Relaxed structures: Al6BP7

One point defect at a time was put into Al6BP7: Al vacancy (site 2 of 6); P vacancy (site 6 of 7); P interstitial. The perfect cell has 42 atoms. Its lattice was held, and the atoms relaxed.

A neutral Al vacancy (site 2 of 6) in Al6BP7 (R3m), 42-atom cell, relaxed in r2SCAN:
41
Lattice="5.6844 3.2819 0 -5.6844 3.2819 0 -1.8948 1.094 21.7954" pbc="T T T"
Al 0.001 0.046 0.14
Al -1.853 3.258 0.139
Al 1.856 3.258 0.14
P -1.781 3.216 2.54
P 1.784 3.217 2.54
P -5.684 3.41 2.54
B -1.688 1.212 3.178
B 0.001 4.138 3.178
B -3.997 4.495 3.179
P -1.872 1.106 5.136
P 0.001 4.35 5.136
P -3.811 4.388 5.136
Al -3.789 2.188 5.965
Al -1.894 5.469 5.965
Al 0 2.188 6.061
P -3.789 2.188 8.343
P -1.895 5.469 8.343
P -0.001 2.189 8.412
Al -1.907 3.289 9.225
Al 1.907 3.289 9.22
Al 0 6.55 9.22
P -1.899 3.284 11.596
P 1.898 3.284 11.586
P 0 6.56 11.586
Al -3.795 4.379 12.446
Al 0.003 4.376 12.446
Al 3.791 4.373 12.446
P -3.799 4.382 14.814
P 0.007 4.38 14.814
P 3.79 4.368 14.814
Al -3.772 2.199 15.685
Al -0.019 2.199 15.688
Al -1.896 5.449 15.685
P -3.653 2.268 18.047
P -1.896 5.311 18.047
P -0.141 2.269 18.05
Al -5.685 3.282 18.807
Al 1.894 3.282 18.807
P -1.893 3.281 21.056
P -5.683 3.281 21.19
P 1.896 3.281 21.19

A neutral Al vacancy (site 2 of 6) in Al6BP7 (R3m), 42-atom cell, relaxed in PBEsol:
41
Lattice="5.6655 3.271 0 -5.6655 3.271 0 -1.8885 1.0903 21.7883" pbc="T T T"
Al 0.001 0.063 0.126
Al -1.833 3.239 0.125
Al 1.834 3.239 0.126
P -1.84 3.243 2.534
P 1.841 3.244 2.534
P -5.666 3.326 2.534
B -1.821 1.129 3.138
B 0.001 4.284 3.138
B -3.845 4.4 3.138
P -1.883 1.093 5.111
P -3.781 4.364 5.111
P 0.001 4.355 5.111
Al -3.776 2.181 5.977
Al 0 2.181 6.004
Al -1.888 5.451 5.977
P -3.775 2.182 8.352
P -0.002 2.182 8.372
P -1.888 5.45 8.352
Al -1.892 3.273 9.232
Al 1.892 3.273 9.221
Al 0 6.537 9.221
P -1.89 3.272 11.607
P 1.889 3.272 11.591
P 0 6.541 11.591
Al -3.784 4.365 12.464
Al 0.006 4.364 12.464
Al 3.778 4.355 12.464
P 3.777 4.347 14.835
P -3.79 4.369 14.835
P 0.012 4.368 14.835
Al -3.754 2.194 15.72
Al -0.024 2.194 15.721
Al -1.889 5.425 15.72
P -3.565 2.304 18.086
P -0.216 2.305 18.088
P -1.89 5.207 18.086
Al -5.667 3.272 18.791
Al 1.887 3.271 18.791
P -1.887 3.27 20.944
P -5.665 3.271 21.166
P 1.889 3.271 21.166

A neutral P vacancy (site 6 of 7) in Al6BP7 (R3m), 42-atom cell, spin-polarized, relaxed in r2SCAN:
41
Lattice="5.6844 3.2819 0 -5.6844 3.2819 0 -1.8948 1.094 21.7954" pbc="T T T"
Al -5.671 3.288 0.232
Al -1.906 3.288 0.231
Al 1.896 3.267 0.232
P 1.896 3.23 2.612
P -5.639 3.307 2.612
P -1.938 3.307 2.611
B -3.787 4.375 2.796
B -1.894 1.094 3.247
B 0 4.375 3.247
P -1.895 1.095 5.203
P -0.001 4.376 5.203
Al 0.226 2.057 6.004
Al -3.791 2.451 6.002
Al -2.123 5.34 6.002
P -3.791 2.196 8.363
P 0.005 2.185 8.364
P -1.902 5.467 8.363
Al -5.683 3.284 9.208
Al -1.899 3.284 9.208
Al 1.894 3.28 9.208
P -1.892 3.28 11.576
P 1.894 3.287 11.576
P -0.004 6.562 11.576
Al -1.895 1.094 12.419
Al -3.79 4.376 12.409
Al -0.001 4.376 12.419
P -1.894 1.094 14.786
P -3.79 4.376 14.779
P 0 4.375 14.786
Al -3.79 2.189 15.622
Al 0.001 2.187 15.624
Al -1.896 5.469 15.622
P -3.789 2.188 17.99
P 0.001 2.188 17.993
P -1.895 5.469 17.99
Al -1.896 3.282 18.829
Al 1.896 3.283 18.829
Al 0 6.562 18.829
P -1.9 3.285 21.198
P 1.902 3.285 21.198
P 0.001 6.556 21.198

A neutral P vacancy (site 6 of 7) in Al6BP7 (R3m), 42-atom cell, spin-polarized, relaxed in PBEsol:
41
Lattice="5.6655 3.271 0 -5.6655 3.271 0 -1.8885 1.0903 21.7883" pbc="T T T"
Al 1.891 3.245 0.265
Al -5.642 3.282 0.265
Al -1.907 3.282 0.263
P 1.891 3.211 2.654
P -5.612 3.299 2.654
P -1.936 3.298 2.652
B -3.772 4.359 2.836
B -1.886 1.09 3.254
B 0.002 4.36 3.254
P -1.89 1.091 5.199
P -0.001 4.362 5.199
Al 0.252 2.035 5.965
Al -3.778 2.477 5.96
Al -2.146 5.305 5.96
P -3.779 2.19 8.321
P 0.004 2.178 8.326
P -1.898 5.449 8.321
Al -5.665 3.274 9.179
Al -1.895 3.275 9.179
Al 1.887 3.269 9.179
P -1.886 3.269 11.551
P 1.888 3.278 11.551
P -0.006 6.539 11.551
Al -1.889 1.091 12.404
Al -3.779 4.362 12.391
Al -0.001 4.361 12.404
P -1.887 1.091 14.775
P -3.779 4.362 14.766
P 0 4.36 14.775
Al -3.777 2.183 15.618
Al 0.001 2.18 15.626
Al -1.89 5.451 15.618
P -3.777 2.181 17.989
P 0.001 2.18 18.001
P -1.889 5.451 17.989
Al -1.891 3.273 18.84
Al 1.893 3.273 18.841
Al 0 6.537 18.841
P -1.899 3.277 21.213
P 1.904 3.278 21.214
P 0.002 6.526 21.214
